Tetragonal CrPt2Ga from first principles

The starting structure is a calculated one from the Open Quantum Materials Database.

The geometry is from r2SCAN (our DFT code, 500 eV cutoff) under symmetry constraints. Values from the hybrid HSE06 (our DFT code) and PBEsol (our DFT code) follow a separate relaxation.

Computing times, on virtual CPUs of a shared AMD EPYC server
Method | k-points | One run
r2SCAN (our DFT code) | 9×9×9 | 2 min on 1 CPU
r2SCAN (VASP) | 9×9×9 | not given
PBEsol (our DFT code) | 9×9×9 | 70 s on 1 CPU
r2SCAN+SOC (VASP) | 9×9×9 | not given
v2-sregTM (VASP) | 9×9×9 | not given
MS2 (VASP) | 9×9×9 | not given
HSE06 (our DFT code) | 9×9×9 | 57 s on 16 CPUs
PBEsol+DMFT (w2dynamics) | 16×16×16 | not given
One run is the wall time to compute the 8-atom cell from scratch, at fixed geometry with those k-points, plus any analysis of its bands, orbitals and charges, which differs between methods. DMFT's k-points and times are for primitive cells, which can have fewer atoms, and one run covers its bands and all the iterations of its loop.

r2SCAN tends to overstate a metal's moments. HSE06 tends to make a metal's bands too wide and its moments too large, so a GGA is often nearer to measurement. The density of states is a broadened average over interpolated bands, and can be 20% or more from the value at the Fermi level itself. Bulk CrPt2Ga was computed with one antiparallel order, which can lower its symmetry. At its relaxed geometry under PBEsol, the parallel order ends about 50 meV per magnetic atom higher, and no other order was tried.

The crystal is tetragonal (P4/mmm). Its 8-atom cell in POSCAR format:
CrPt2Ga
1.0
-3.9863 0 -3.7201
0 -3.9863 3.7201
-3.9863 0 3.7201
Cr Ga Pt
2 2 4
Direct
0 0 0
0.5 0 0.5
0.5 0.5 0
0 0.5 0.5
0.5 0.5 0.5
0.5 0 0
0 0.5 0
0 0 0.5

At 0 K, PBEsol finds no imaginary vibration at the zone centre.

Property | Method and value
Formation energy (eV/atom) | r2SCAN gives −0.544, HSE06 gives −0.675, PBEsol gives −0.383
Volume per atom (Å³) | r2SCAN gives 14.78, HSE06 gives 14.85, PBEsol gives 14.43
Bulk modulus (GPa) | r2SCAN gives 194, PBEsol gives 204
Density of states within 0.4 eV of E_F (states/eV per atom) | r2SCAN gives 0.31, HSE06 gives 0.22, PBEsol gives 0.43
Shear modulus (GPa) | r2SCAN gives 84, PBEsol gives 90
Debye temperature from elasticity (K) | r2SCAN gives 329, PBEsol gives 338

It has no band gap in r2SCAN, and the states at the Fermi level are mainly Pt d and Cr d. It has none in HSE06 either. Dynamical mean-field theory (PBEsol+DMFT in w2dynamics; U = 4.5 eV and J = 0.7 eV on Cr d) describes the paramagnet at 600 K. Such results depend on U and J. The paramagnet is a bad metal, in which d electrons of Cr scatter too strongly to form quasiparticles, so it has no mass enhancement. It has unscreened d moments of up to 4.0 μB.